Zn3TeN4 (Pmn21)

Zn3TeN4 was modelled from Zn3WN4 (Pmn21) by replacing W by Te.

Method
PBEsol: plane-wave DFT (VASP), gave the structure
HSE06@PBE: hybrid DFT (GPAW), at the PBEsol geometry
PET-OMat-S: machine-learned potential, relaxed for itself

Computing times, on virtual CPUs of a shared server
Method | k-points | One run
PBEsol (VASP) | 4×5×5 | not given
mBJ (VASP) | 4×5×5 | not given
HSE06@PBE (GPAW) | 2×3×3 | 5 min on 4 CPUs
PET-OMat-S | n/a | under 1 s on 1 CPU
One run is the wall time to compute the 16-atom cell from scratch, at fixed geometry with those k-points, plus any analysis of its bands, orbitals and charges, which differs between methods.

Spin-orbit coupling is left out of the properties listed below, though the crystal holds Te.

Structure
The crystal is orthorhombic (Pmn21). Its primitive cell in extended XYZ format, in Å:
16
Lattice="6.5599 0 0 0 5.6873 0 0 0 5.3712" pbc="T T T"
N 4.962 4.728 0.58
N 4.877 0.959 3.265
N 1.597 4.728 0.58
N 1.682 0.959 3.265
N 0 1.959 0.579
N 3.28 3.729 3.265
N 0 3.818 3.197
N 3.28 1.87 0.512
Zn 1.643 4.737 3.92
Zn 1.637 0.95 1.235
Zn 4.917 4.737 3.92
Zn 4.923 0.95 1.235
Zn 0 1.903 3.92
Zn 3.28 3.785 1.234
Te 0 3.799 1.24
Te 3.28 1.888 3.925

Properties
Property | Method and value
Band gap (eV) | PBEsol gives 0.37, HSE06@PBE gives 1.72
Formation energy (eV/atom) | PBEsol gives 0.144, PET-OMat-S gives 0.201
Volume per atom (Å³) | PBEsol gives 12.52, PET-OMat-S gives 13.00
Bulk modulus (GPa) | PET-OMat-S gives 131
Harmonic-mean electron mass (m_e) | PBEsol gives 0.065

In PBEsol the gap is direct; the valence edge is mainly N p and Zn d; the conduction edge is mainly N s and Zn s.

Stability
At 0 K, PET-OMat-S finds no imaginary vibration in a supercell of 32 atoms. In PBEsol it is unstable against its elements.